Computed properties of TaW3Si3Ge (Pmm2)

This crystal was built from TaTi3Si3Ge (Pm; itself made from TiSi by substitution) by replacing Ti by W.

We optimised the atoms and lattice with plane-wave PBEsol in GPAW, keeping the symmetry. For comparison we relaxed it with the machine-learned potential PET-MAD-S 1.6.

Computing times, on virtual CPUs of a shared server
Method | k-points | One run
PBEsol (GPAW) | 8×10×5 | 2 min on 8 CPUs
LAK (VASP) | 8×10×5 | not given
PET-MAD-S 1.6 | n/a | 1 s on 1 CPU
One run is the wall time to compute the 8-atom cell from scratch, at fixed geometry with those k-points, plus any analysis of its bands, orbitals and charges, which differs between methods.

The cell's proportions changed by 57% as it relaxed. The density of states is a broadened average over interpolated bands, and can be 20% or more from the value at the Fermi level itself.

Property | PBEsol | PET-MAD-S 1.6
Formation energy (eV/atom) | 0.020 | 0.113
Volume per atom (Å³) | 14.98 | 15.02
Bulk modulus (GPa) | n/a | 196
Density of states at E_F (states/eV per atom) | 0.56 | n/a

It has no band gap in PBEsol.

At 0 K, PET-MAD-S 1.6 finds a vibration that is very soft or unstable.

The crystal is orthorhombic (Pmm2). Its primitive cell in fractional coordinates:
a, b, c = 4.829, 2.744, 9.042 Å; α, β, γ = 90°, 90°, 90°
Si 0.4492 0 0.3061
Si 0.4492 0 0.7943
Si 0.9492 0.5 0.6992
W 0.9492 0 0.453
W 0.4492 0.5 0.5526
W 0.9492 0 0.9399
Ge 0.9492 0.5 0.2024
Ta 0.4492 0.5 0.0525